Relaxed structures: IrCoCu2Al6

The Co and Ir atoms of IrCoCu2Al6 were arranged in different patterns on the sites that they share. All patterns used one cell of 20 atoms with 4 of these sites, and the atoms and the lattice relaxed.

IrCoCu2Al6 (P3m1), relaxed in PBEsol (VASP):
{"group": "P3m1", "cell": {"a": 4.092, "c": 10.029}, "sites": [["Al", "1a", 0, 0, 0.1905], ["Al", "1a", 0, 0, 0.6701], ["Al", "1b", "1/3", "2/3", 0.326], ["Al", "1b", "1/3", "2/3", 0.8204], ["Al", "1c", "2/3", "1/3", 0.0211], ["Al", "1c", "2/3", "1/3", 0.4733], ["Co", "1a", 0, 0, 0.4339], ["Cu", "1a", 0, 0, 0.9192], ["Cu", "1b", "1/3", "2/3", 0.5733], ["Ir", "1b", "1/3", "2/3", 0.0721]]}

IrCoCu2Al6 (P-3m1), P-3m1 order with 33% unlike pairs, relaxed in PBEsol (VASP):
{"group": "P-3m1", "cell": {"a": 4.093, "c": 20.053}, "sites": [["Al", "2c", 0, 0, 0.1363], ["Al", "2c", 0, 0, 0.3625], ["Al", "2d", "1/3", "2/3", 0.2101], ["Al", "2d", "1/3", "2/3", 0.4632], ["Al", "2d", "1/3", "2/3", 0.7221], ["Al", "2d", "1/3", "2/3", 0.9617], ["Co", "2d", "1/3", "2/3", 0.8434], ["Cu", "2d", "1/3", "2/3", 0.0862], ["Cu", "2d", "1/3", "2/3", 0.5867], ["Ir", "2d", "1/3", "2/3", 0.3374]]}

IrCoCu2Al6 (P-3m1), P-3m1 order with 0% unlike pairs, relaxed in r2SCAN (VASP):
{"group": "P-3m1", "cell": {"a": 4.097, "c": 20.049}, "sites": [["Al", "2c", 0, 0, 0.1077], ["Al", "2c", 0, 0, 0.3826], ["Al", "2d", "1/3", "2/3", 0.2061], ["Al", "2d", "1/3", "2/3", 0.4647], ["Al", "2d", "1/3", "2/3", 0.7184], ["Al", "2d", "1/3", "2/3", 0.9672], ["Co", "2d", "1/3", "2/3", 0.0885], ["Cu", "2d", "1/3", "2/3", 0.3302], ["Cu", "2d", "1/3", "2/3", 0.8423], ["Ir", "2d", "1/3", "2/3", 0.5922]]}

IrCoCu2Al6 (P-3m1), P-3m1 order with 0% unlike pairs, relaxed in PBEsol (VASP):
{"group": "P-3m1", "cell": {"a": 4.094, "c": 20.043}, "sites": [["Al", "2c", 0, 0, 0.108], ["Al", "2c", 0, 0, 0.3818], ["Al", "2d", "1/3", "2/3", 0.2063], ["Al", "2d", "1/3", "2/3", 0.4648], ["Al", "2d", "1/3", "2/3", 0.7186], ["Al", "2d", "1/3", "2/3", 0.9673], ["Co", "2d", "1/3", "2/3", 0.0885], ["Cu", "2d", "1/3", "2/3", 0.3306], ["Cu", "2d", "1/3", "2/3", 0.8426], ["Ir", "2d", "1/3", "2/3", 0.5923]]}
